Relaxed structures: InBi

In InBi, a fraction x of the In atoms was replaced by Ga. Every composition used one cell of 12 atoms with 6 of these sites, and the atoms and the lattice relaxed.

InBi (P2/m), relaxed in r2SCAN (VASP):
{"group": "P2/m", "cell": {"a": 3.36, "b": 5.211, "c": 3.42, "beta": 90.52}, "sites": [["Bi", "1h", 0.5, 0.5, 0.5], ["In", "1a", 0, 0, 0]]}

InBi (P2/m), relaxed in PBEsol (GPAW):
{"group": "P2/m", "cell": {"a": 3.319, "b": 5.098, "c": 3.369, "beta": 90.63}, "sites": [["Bi", "1h", 0.5, 0.5, 0.5], ["In", "1a", 0, 0, 0]]}

In2GaBi3 (P2/m), relaxed in r2SCAN (VASP):
{"group": "P2/m", "cell": {"a": 4.827, "b": 4.809, "c": 7.75, "beta": 107.41}, "sites": [["Bi", "1h", 0.5, 0.5, 0.5], ["Bi", "2n", 0.1623, 0.5, 0.8282], ["Ga", "1c", 0, 0, 0.5], ["In", "2m", 0.3386, 0, 0.1736]]}

In2GaBi3 (P2/m), relaxed in PBEsol (GPAW):
{"group": "P2/m", "cell": {"a": 4.779, "b": 4.747, "c": 7.578, "beta": 107.39}, "sites": [["Bi", "1h", 0.5, 0.5, 0.5], ["Bi", "2n", 0.1627, 0.5, 0.8283], ["Ga", "1c", 0, 0, 0.5], ["In", "2m", 0.3374, 0, 0.1725]]}

InGa2Bi3 (P2/m), relaxed in r2SCAN (VASP):
{"group": "P2/m", "cell": {"a": 4.94, "b": 4.576, "c": 7.627, "beta": 107.48}, "sites": [["Bi", "1e", 0.5, 0.5, 0], ["Bi", "2n", 0.1976, 0.5, 0.3437], ["Ga", "2m", 0.2733, 0, 0.6663], ["In", "1a", 0, 0, 0]]}

InGa2Bi3 (P2/m), relaxed in PBEsol (GPAW):
{"group": "P2/m", "cell": {"a": 4.831, "b": 4.561, "c": 7.479, "beta": 107.49}, "sites": [["Bi", "1e", 0.5, 0.5, 0], ["Bi", "2n", 0.1732, 0.5, 0.3407], ["Ga", "2m", 0.3282, 0, 0.663], ["In", "1a", 0, 0, 0]]}

InGa5Bi6 (C2/m), relaxed in PBEsol (GPAW):
{"group": "C2/m", "cell": {"a": 9.665, "b": 8.989, "c": 7.411, "beta": 107.61}, "sites": [["Bi", "4e", 0.25, 0.25, 0], ["Bi", "8j", 0.0857, 0.2699, 0.337], ["Ga", "2b", 0, 0.5, 0], ["Ga", "4i", 0.1463, 0, 0.6496], ["Ga", "4i", 0.1849, 0.5, 0.6776], ["In", "2a", 0, 0, 0]]}

GaBi (P2/m), relaxed in r2SCAN (VASP):
{"group": "P2/m", "cell": {"a": 3.354, "b": 4.523, "c": 3.437, "beta": 91.41}, "sites": [["Bi", "1h", 0.5, 0.5, 0.5], ["Ga", "1a", 0, 0, 0]]}

GaBi (P2/m), relaxed in PBEsol (GPAW):
{"group": "P2/m", "cell": {"a": 3.313, "b": 4.461, "c": 3.39, "beta": 91.55}, "sites": [["Bi", "1h", 0.5, 0.5, 0.5], ["Ga", "1a", 0, 0, 0]]}
